Relaxed structures: TiMoNi4Si9

In TiMoNi4Si9, one Ni atom in 12 (site 4 of 4) was replaced by Co or Cu. All runs used one cell of 45 atoms, in which the atoms and the lattice relaxed.

TiMoNi4Si9 (Cm), relaxed in optPBE-vdW (VASP):
{"group": "Cm", "cell": {"a": 6.644, "b": 3.836, "c": 17.239, "beta": 97.38}, "sites": [["Mo", "2a", 0.0533, 0, 0.1596], ["Ni", "2a", 0.0927, 0.5, 0.7782], ["Ni", "2a", 0.1973, 0, 0.5928], ["Ni", "2a", 0.3027, 0.5, 0.4077], ["Ni", "2a", 0.4091, 0, 0.227], ["Si", "2a", 0.0472, 0.5, 0.6422], ["Si", "2a", 0.1385, 0.5, 0.9155], ["Si", "2a", 0.1515, 0, 0.4543], ["Si", "2a", 0.2441, 0, 0.7325], ["Si", "2a", 0.255, 0.5, 0.2646], ["Si", "2a", 0.3485, 0.5, 0.546], ["Si", "2a", 0.3611, 0, 0.083], ["Si", "2a", 0.4459, 0.5, 0.8377], ["Si", "2a", 0.4538, 0, 0.3612], ["Ti", "2a", 0.4992, 0.5, 0.9976]]}

TiMoNi4Si9 (Cm), relaxed in r2SCAN+rVV10 (our DFT code):
{"group": "Cm", "cell": {"a": 6.532, "b": 3.772, "c": 17.011, "beta": 97.37}, "sites": [["Mo", "2a", 0.0537, 0, 0.1607], ["Ni", "2a", 0.0921, 0.5, 0.7766], ["Ni", "2a", 0.1975, 0, 0.5928], ["Ni", "2a", 0.3032, 0.5, 0.4093], ["Ni", "2a", 0.4097, 0, 0.2285], ["Si", "2a", 0.0471, 0.5, 0.6416], ["Si", "2a", 0.1376, 0.5, 0.913], ["Si", "2a", 0.1517, 0, 0.455], ["Si", "2a", 0.2437, 0, 0.7314], ["Si", "2a", 0.256, 0.5, 0.2675], ["Si", "2a", 0.3486, 0.5, 0.5462], ["Si", "2a", 0.3613, 0, 0.0837], ["Si", "2a", 0.4451, 0.5, 0.8355], ["Si", "2a", 0.454, 0, 0.362], ["Ti", "2a", 0.4987, 0.5, 0.9962]]}

TiMoNi4Si9 (Cm), relaxed in HSE06 (our DFT code):
{"group": "Cm", "cell": {"a": 6.529, "b": 3.771, "c": 16.978, "beta": 97.37}, "sites": [["Mo", "2a", 0.4467, 0.5, 0.8403], ["Ni", "2a", 0.0903, 0.5, 0.7713], ["Ni", "2a", 0.197, 0, 0.5909], ["Ni", "2a", 0.3025, 0.5, 0.4072], ["Ni", "2a", 0.4078, 0, 0.2228], ["Si", "2a", 0.0462, 0.5, 0.6384], ["Si", "2a", 0.0547, 0, 0.164], ["Si", "2a", 0.1385, 0.5, 0.9161], ["Si", "2a", 0.1515, 0, 0.4541], ["Si", "2a", 0.2446, 0, 0.7342], ["Si", "2a", 0.2563, 0.5, 0.2682], ["Si", "2a", 0.3484, 0.5, 0.5454], ["Si", "2a", 0.3619, 0, 0.0859], ["Si", "2a", 0.4527, 0, 0.358], ["Ti", "2a", 0.001, 0, 0.0033]]}

Co substituting for Ni (site 4 of 4) in TiMoNi4Si9 (Cm), 1 in 12, relaxed in r2SCAN (our DFT code):
45
Lattice="-5.6613 -3.269 0.0002 -5.6608 3.2683 0.0003 1.8877 -1.0899 -16.8967" pbc="T T T"
Si -3.773 -2.179 -15.477
Si -5.659 1.088 -15.478
Si -1.887 1.088 -15.477
Mo -5.659 -1.09 -14.176
Mo -1.888 -1.089 -14.176
Mo -3.773 2.177 -14.176
Ni -7.546 -2.18 -13.027
Ni -3.773 -2.182 -13.027
Ni -5.661 1.089 -13.03
Si -7.546 -0.001 -12.372
Si -3.773 -0.001 -12.374
Si 0.002 -0.002 -12.373
Si -3.774 -2.18 -10.772
Si -5.661 1.089 -10.775
Si -1.886 1.089 -10.772
Ni -7.546 0 -9.975
Ni -3.775 0 -9.976
Ni 0 -0.002 -9.975
Si -9.433 -1.09 -9.202
Si -5.66 -1.092 -9.202
Si -1.888 -1.089 -9.202
Si -7.544 0.002 -7.656
Si -3.779 0.002 -7.657
Si 0 -0.005 -7.657
Ni -9.431 -1.088 -6.884
Ni -5.661 -1.094 -6.885
Ni -1.891 -1.087 -6.885
Si -3.774 -2.179 -6.046
Si -5.661 1.089 -6.033
Si -1.887 1.089 -6.046
Si -5.661 -1.068 -4.527
Si -1.869 -1.1 -4.527
Si -3.793 2.168 -4.527
Ni -3.775 -2.179 -3.782
Co -5.661 1.089 -3.774
Ni -1.887 1.09 -3.782
Si -7.53 0.01 -2.818
Si -3.792 0.01 -2.818
Si 0 -0.02 -2.818
Si -3.774 -2.179 -1.498
Si -5.661 1.089 -1.483
Si -1.887 1.09 -1.498
Ti -5.661 -3.262 -0.067
Ti -7.554 -0.004 -0.067
Ti -3.768 -0.004 -0.067

Co substituting for Ni (site 4 of 4) in TiMoNi4Si9 (Cm), 1 in 12, relaxed in PBEsol (our DFT code):
45
Lattice="-5.655 -3.2651 0.0003 -5.6547 3.2647 0.0006 1.8862 -1.089 -16.8374" pbc="T T T"
Si -3.769 -2.174 -15.444
Si -5.65 1.085 -15.444
Si -1.887 1.086 -15.443
Mo -5.653 -1.09 -14.138
Mo -1.885 -1.089 -14.138
Mo -3.768 2.175 -14.138
Ni -7.537 -2.178 -13.002
Ni -3.768 -2.179 -13.002
Ni -5.654 1.087 -13.005
Si -7.537 -0.001 -12.359
Si -3.768 -0.001 -12.36
Si 0.002 -0.002 -12.359
Si -3.769 -2.177 -10.746
Si -5.654 1.088 -10.749
Si -1.884 1.088 -10.747
Ni -7.538 0 -9.953
Ni -3.771 0 -9.953
Ni 0.001 -0.002 -9.953
Si -9.423 -1.088 -9.175
Si -5.654 -1.091 -9.176
Si -1.886 -1.088 -9.176
Si -7.535 0.002 -7.629
Si -3.774 0.002 -7.629
Si 0 -0.005 -7.629
Ni -9.421 -1.087 -6.855
Ni -5.654 -1.093 -6.855
Ni -1.888 -1.086 -6.856
Si -3.77 -2.177 -6.018
Si -5.654 1.088 -6.004
Si -1.885 1.088 -6.018
Si -5.655 -1.067 -4.492
Si -1.867 -1.099 -4.492
Si -3.788 2.166 -4.492
Ni -3.77 -2.177 -3.752
Ni -1.885 1.088 -3.752
Co -5.655 1.088 -3.743
Si -7.522 0.01 -2.786
Si -3.788 0.01 -2.787
Si 0 -0.021 -2.787
Si -3.771 -2.177 -1.462
Si -1.885 1.089 -1.462
Si -5.655 1.088 -1.444
Ti -5.655 -3.255 -0.054
Ti -7.549 -0.005 -0.054
Ti -3.761 -0.005 -0.054

Co substituting for Ni (site 4 of 4) in TiMoNi4Si9 (Cm), 1 in 12, relaxed in optPBE-vdW (VASP):
45
Lattice="-5.7429 -3.3164 0.0001 -5.7422 3.3153 0.0003 1.9147 -1.1054 -17.0856" pbc="T T T"
Si -3.828 -2.208 -15.666
Si -5.739 1.103 -15.67
Si -1.916 1.103 -15.666
Mo -5.741 -1.104 -14.356
Mo -1.914 -1.106 -14.356
Mo -3.829 2.208 -14.356
Ni -7.655 -2.211 -13.196
Ni -3.828 -2.213 -13.196
Ni -5.743 1.105 -13.195
Si -7.655 -0.001 -12.558
Si -3.827 -0.001 -12.56
Si 0.001 -0.001 -12.559
Si -3.828 -2.211 -10.907
Si -5.743 1.105 -10.907
Si -1.914 1.105 -10.907
Ni -7.655 -0.001 -10.109
Ni -3.829 0 -10.11
Ni 0.001 -0.001 -10.109
Si -9.569 -1.106 -9.316
Si -5.742 -1.108 -9.316
Si -1.915 -1.105 -9.316
Si -7.653 0.002 -7.743
Si -3.833 0.002 -7.744
Si 0 -0.005 -7.744
Ni -9.568 -1.104 -6.958
Ni -5.743 -1.11 -6.958
Ni -1.918 -1.103 -6.958
Si -3.828 -2.211 -6.103
Si -5.742 1.105 -6.09
Si -1.914 1.105 -6.103
Si -5.742 -1.083 -4.558
Si -1.894 -1.117 -4.558
Si -3.847 2.198 -4.558
Ni -3.828 -2.212 -3.803
Co -5.742 1.104 -3.791
Ni -1.913 1.105 -3.803
Si -7.637 0.01 -2.811
Si -3.848 0.011 -2.811
Si 0 -0.023 -2.811
Si -3.829 -2.21 -1.476
Si -5.743 1.105 -1.454
Si -1.915 1.105 -1.476
Ti -5.742 -3.305 -0.05
Ti -7.666 -0.007 -0.049
Ti -3.822 -0.004 -0.05

Co substituting for Ni (site 4 of 4) in TiMoNi4Si9 (Cm), 1 in 12, relaxed in r2SCAN+rVV10 (our DFT code):
45
Lattice="-5.6503 -3.2624 0.0001 -5.6501 3.2621 0.0003 1.884 -1.0877 -16.8661" pbc="T T T"
Si -3.766 -2.174 -15.452
Si -5.648 1.086 -15.454
Si -1.884 1.086 -15.452
Mo -5.648 -1.087 -14.149
Mo -1.883 -1.088 -14.149
Mo -3.767 2.172 -14.149
Ni -7.531 -2.175 -13.005
Ni -3.766 -2.177 -13.005
Ni -5.65 1.087 -13.005
Si -3.766 -0.001 -12.351
Si -7.532 -0.001 -12.349
Si 0.001 -0.001 -12.349
Si -3.766 -2.176 -10.754
Si -5.65 1.087 -10.754
Si -1.883 1.087 -10.754
Ni -7.532 0 -9.957
Ni -3.768 0 -9.958
Ni 0 -0.002 -9.957
Si -9.415 -1.087 -9.185
Si -5.65 -1.09 -9.186
Si -1.884 -1.087 -9.186
Si -7.529 0.002 -7.642
Si -3.771 0.002 -7.643
Si 0 -0.005 -7.643
Ni -9.413 -1.086 -6.872
Ni -5.65 -1.092 -6.872
Ni -1.887 -1.085 -6.872
Si -3.767 -2.175 -6.035
Si -5.65 1.087 -6.023
Si -1.883 1.087 -6.035
Si -5.65 -1.066 -4.518
Si -1.865 -1.098 -4.518
Si -3.785 2.164 -4.518
Ni -3.767 -2.175 -3.775
Co -5.651 1.088 -3.767
Ni -1.884 1.087 -3.775
Si -7.516 0.01 -2.813
Si -3.785 0.01 -2.813
Si 0 -0.02 -2.813
Si -3.767 -2.175 -1.494
Si -5.65 1.087 -1.478
Si -1.883 1.087 -1.494
Ti -5.649 -3.255 -0.067
Ti -7.54 -0.005 -0.067
Ti -3.762 -0.003 -0.067

Co substituting for Ni (site 4 of 4) in TiMoNi4Si9 (Cm), 1 in 12, relaxed in HSE06 (our DFT code):
45
Lattice="-5.6461 -3.2603 0 -5.6457 3.2595 -0.0001 1.8817 -1.0864 -16.8451" pbc="T T T"
Si -3.764 -2.172 -15.43
Si -5.644 1.085 -15.432
Si -1.883 1.085 -15.43
Mo -5.644 -1.086 -14.145
Mo -1.884 -1.086 -14.145
Mo -3.764 2.171 -14.145
Ni -7.526 -2.173 -12.984
Ni -3.764 -2.175 -12.984
Ni -5.647 1.087 -12.986
Si -7.527 -0.001 -12.361
Si -3.764 0 -12.364
Si 0.001 -0.001 -12.361
Si -3.764 -2.174 -10.746
Si -5.646 1.087 -10.747
Si -1.882 1.087 -10.746
Ni -7.527 0 -9.95
Ni -3.766 0.001 -9.952
Ni 0 -0.002 -9.95
Si -9.408 -1.086 -9.178
Si -5.646 -1.089 -9.178
Si -1.884 -1.086 -9.178
Si -7.523 0.002 -7.637
Si -3.769 0.003 -7.637
Si 0 -0.006 -7.637
Ni -9.406 -1.085 -6.862
Ni -5.646 -1.092 -6.862
Ni -1.887 -1.084 -6.863
Si -3.764 -2.173 -6.018
Si -5.646 1.086 -6.007
Si -1.882 1.087 -6.018
Si -5.647 -1.066 -4.505
Si -1.865 -1.097 -4.506
Si -3.783 2.163 -4.505
Ni -3.765 -2.173 -3.761
Co -5.647 1.087 -3.753
Ni -1.883 1.087 -3.761
Si -7.51 0.01 -2.808
Si -3.783 0.011 -2.808
Si 0 -0.021 -2.808
Si -3.764 -2.174 -1.477
Si -5.646 1.086 -1.457
Si -1.882 1.086 -1.477
Ti -5.644 -3.251 -0.062
Ti -7.535 -0.007 -0.062
Ti -3.758 -0.004 -0.062

Cu substituting for Ni (site 4 of 4) in TiMoNi4Si9 (Cm), 1 in 12, relaxed in r2SCAN (our DFT code):
45
Lattice="-5.6833 -3.2805 0.0005 -5.684 3.2816 0.0011 1.897 -1.0952 -16.945" pbc="T T T"
Si -7.574 -2.187 -15.512
Si -3.786 -2.19 -15.513
Si -5.683 1.094 -15.513
Mo -9.47 -1.093 -14.219
Mo -5.682 -1.095 -14.219
Mo -1.891 -1.096 -14.22
Ni -3.786 -2.187 -13.081
Ni -5.68 1.092 -13.082
Ni -1.893 1.092 -13.081
Si -7.575 -0.001 -12.418
Si -3.787 -0.001 -12.417
Si 0.003 -0.002 -12.419
Si -3.787 -2.187 -10.819
Si -5.682 1.093 -10.82
Si -1.893 1.093 -10.819
Ni -7.576 0 -10.024
Ni -3.788 0 -10.024
Ni 0.002 -0.002 -10.025
Si -9.47 -1.093 -9.248
Si -5.682 -1.095 -9.249
Si -1.894 -1.094 -9.249
Si -5.683 -3.279 -7.711
Si -7.579 0 -7.711
Si -3.787 -0.001 -7.711
Ni -9.47 -1.091 -6.914
Ni -5.683 -1.096 -6.915
Ni -1.897 -1.092 -6.916
Si -3.789 -2.187 -6.085
Si -5.684 1.094 -6.12
Si -1.894 1.094 -6.085
Si -9.434 -1.07 -4.58
Si -5.683 -1.138 -4.58
Si -1.933 -1.071 -4.581
Ni -3.789 -2.187 -3.764
Cu -5.684 1.094 -3.791
Ni -1.895 1.094 -3.764
Si -5.683 -3.239 -2.725
Si -7.614 -0.02 -2.725
Si -3.754 -0.02 -2.725
Si -5.684 1.094 -1.462
Si -3.789 -2.187 -1.438
Si -1.895 1.094 -1.438
Ti -7.574 0.003 -0.034
Ti -3.795 0.004 -0.034
Ti -5.684 3.276 -0.034

Cu substituting for Ni (site 4 of 4) in TiMoNi4Si9 (Cm), 1 in 12, relaxed in PBEsol (our DFT code):
45
Lattice="-5.6775 -3.2771 0.0002 -5.6779 3.2778 0.0004 1.8935 -1.0931 -16.8866" pbc="T T T"
Si -7.566 -2.183 -15.481
Si -3.784 -2.189 -15.481
Si -5.68 1.094 -15.482
Mo -5.676 -1.093 -14.18
Mo -1.891 -1.093 -14.18
Mo -3.784 2.184 -14.18
Ni -3.784 -2.185 -13.06
Ni -5.676 1.092 -13.061
Ni -1.892 1.092 -13.06
Si -7.569 0 -12.404
Si -3.784 0 -12.403
Si 0.001 -0.001 -12.405
Si -3.784 -2.185 -10.794
Si -5.677 1.092 -10.795
Si -1.892 1.092 -10.794
Ni -7.568 0 -10.006
Ni -3.785 0 -10.005
Ni 0.001 -0.001 -10.006
Si -9.461 -1.092 -9.223
Si -5.677 -1.093 -9.223
Si -1.892 -1.092 -9.223
Si -5.678 -3.276 -7.684
Si -7.572 0 -7.684
Si -3.784 -0.001 -7.684
Ni -9.46 -1.09 -6.887
Ni -5.678 -1.095 -6.887
Ni -1.895 -1.091 -6.888
Si -3.785 -2.185 -6.055
Si -5.678 1.093 -6.091
Si -1.893 1.093 -6.055
Si -9.426 -1.07 -4.544
Si -5.678 -1.135 -4.544
Si -1.93 -1.071 -4.544
Cu -5.678 1.093 -3.759
Ni -3.786 -2.184 -3.732
Ni -1.893 1.093 -3.732
Si -5.678 -3.236 -2.701
Si -7.606 -0.02 -2.7
Si -3.75 -0.02 -2.7
Si -3.785 -2.185 -1.398
Si -5.678 1.093 -1.423
Si -1.893 1.092 -1.398
Ti -7.563 0.004 -0.023
Ti -3.793 0.005 -0.023
Ti -5.677 3.27 -0.023

Cu substituting for Ni (site 4 of 4) in TiMoNi4Si9 (Cm), 1 in 12, relaxed in optPBE-vdW (VASP):
45
Lattice="-5.7634 -3.3287 -0.001 -5.7624 3.3269 -0.0021 1.9162 -1.1063 -17.1965" pbc="T T T"
Si -7.685 -2.215 -15.756
Si -3.847 -2.221 -15.755
Si -5.77 1.113 -15.759
Mo -5.768 -1.107 -14.447
Mo -1.925 -1.108 -14.446
Mo -3.847 2.22 -14.447
Ni -3.847 -2.215 -13.304
Ni -5.767 1.111 -13.308
Ni -1.926 1.112 -13.304
Si -7.688 0.002 -12.648
Si -3.847 0.002 -12.646
Si -0.005 0.002 -12.646
Si -3.843 -2.218 -11.001
Si -5.763 1.109 -11.005
Si -1.922 1.109 -11.001
Ni -7.682 0 -10.212
Ni -3.844 0 -10.21
Ni 0 -0.002 -10.21
Si -9.604 -1.11 -9.4
Si -5.763 -1.112 -9.399
Si -1.923 -1.108 -9.399
Si -7.686 0 -7.843
Si -3.845 0.001 -7.842
Si -0.002 0.001 -7.841
Ni -9.602 -1.106 -7.028
Ni -5.766 -1.115 -7.027
Ni -1.93 -1.105 -7.027
Si -3.845 -2.218 -6.158
Si -5.765 1.11 -6.205
Si -1.923 1.11 -6.158
Si -5.765 -1.158 -4.641
Si -9.564 -1.085 -4.642
Si -1.967 -1.083 -4.641
Ni -3.844 -2.217 -3.786
Cu -5.766 1.11 -3.827
Ni -1.923 1.11 -3.786
Si -5.764 -3.283 -2.719
Si -7.724 -0.024 -2.72
Si -3.804 -0.023 -2.718
Si -3.842 -2.219 -1.41
Si -5.763 1.109 -1.447
Si -1.921 1.108 -1.41
Ti -7.676 0.002 -0.004
Ti -3.851 0.005 -0.003
Ti -5.761 3.318 -0.004

Cu substituting for Ni (site 4 of 4) in TiMoNi4Si9 (Cm), 1 in 12, relaxed in r2SCAN+rVV10 (our DFT code):
45
Lattice="-5.6716 -3.2738 0.0005 -5.6721 3.2748 0.0009 1.8928 -1.0928 -16.9135" pbc="T T T"
Si -7.558 -2.182 -15.486
Si -3.779 -2.186 -15.487
Si -5.672 1.092 -15.49
Mo -5.67 -1.091 -14.192
Mo -1.886 -1.094 -14.192
Mo -3.781 2.182 -14.192
Ni -3.779 -2.183 -13.058
Ni -5.668 1.09 -13.055
Ni -1.889 1.09 -13.058
Si -7.56 -0.001 -12.394
Si -3.778 -0.001 -12.393
Si 0.002 -0.001 -12.395
Si -3.78 -2.183 -10.8
Si -5.67 1.091 -10.798
Si -1.89 1.091 -10.8
Ni -7.561 0 -10.005
Ni -3.78 0 -10.005
Ni 0.001 -0.001 -10.006
Si -5.671 -1.092 -9.231
Si -1.89 -1.092 -9.232
Si -3.78 2.183 -9.231
Si -5.671 -3.272 -7.696
Si -7.564 0 -7.696
Si -3.779 -0.001 -7.695
Ni -9.451 -1.089 -6.901
Ni -5.672 -1.094 -6.901
Ni -1.892 -1.09 -6.902
Si -3.781 -2.183 -6.074
Si -5.672 1.092 -6.108
Si -1.891 1.091 -6.074
Si -9.415 -1.069 -4.569
Si -5.671 -1.135 -4.569
Si -1.928 -1.07 -4.57
Ni -3.781 -2.182 -3.758
Cu -5.672 1.092 -3.784
Ni -1.891 1.091 -3.758
Si -5.671 -3.233 -2.722
Si -7.597 -0.02 -2.721
Si -3.746 -0.02 -2.722
Si -5.672 1.092 -1.457
Si -3.78 -2.182 -1.433
Si -1.891 1.091 -1.433
Ti -7.557 0.002 -0.035
Ti -3.788 0.004 -0.036
Ti -5.671 3.27 -0.035

Cu substituting for Ni (site 4 of 4) in TiMoNi4Si9 (Cm), 1 in 12, relaxed in HSE06 (our DFT code):
45
Lattice="-5.6761 -3.2773 0 -5.6759 3.277 0.0001 1.8922 -1.0925 -16.8743" pbc="T T T"
Si -7.562 -2.183 -15.446
Si -3.782 -2.191 -15.446
Si -5.679 1.094 -15.449
Mo -5.675 -1.092 -14.178
Mo -1.89 -1.094 -14.177
Mo -3.784 2.183 -14.178
Ni -3.784 -2.184 -13.027
Ni -5.675 1.092 -13.026
Ni -1.893 1.092 -13.027
Si -7.568 -0.001 -12.4
Si -3.784 0 -12.397
Si 0 0 -12.4
Si -3.784 -2.184 -10.784
Si -5.676 1.092 -10.784
Si -1.893 1.092 -10.784
Ni -7.567 0 -9.992
Ni -3.785 0.001 -9.991
Ni 0 -0.001 -9.992
Si -9.459 -1.092 -9.223
Si -5.676 -1.094 -9.223
Si -1.893 -1.092 -9.223
Si -5.677 -3.276 -7.686
Si -7.569 0 -7.686
Si -3.784 0 -7.685
Ni -9.457 -1.09 -6.89
Ni -5.677 -1.097 -6.891
Ni -1.897 -1.09 -6.891
Si -3.784 -2.185 -6.054
Si -5.677 1.093 -6.098
Si -1.892 1.093 -6.054
Si -9.417 -1.067 -4.555
Si -5.676 -1.142 -4.555
Si -1.936 -1.067 -4.556
Cu -5.677 1.093 -3.773
Ni -3.784 -2.184 -3.731
Ni -1.893 1.092 -3.731
Si -5.676 -3.23 -2.697
Si -7.608 -0.024 -2.697
Si -3.743 -0.024 -2.697
Si -3.783 -2.185 -1.398
Si -5.676 1.092 -1.441
Si -1.891 1.091 -1.398
Ti -7.556 0.004 -0.016
Ti -3.797 0.007 -0.016
Ti -5.673 3.264 -0.016
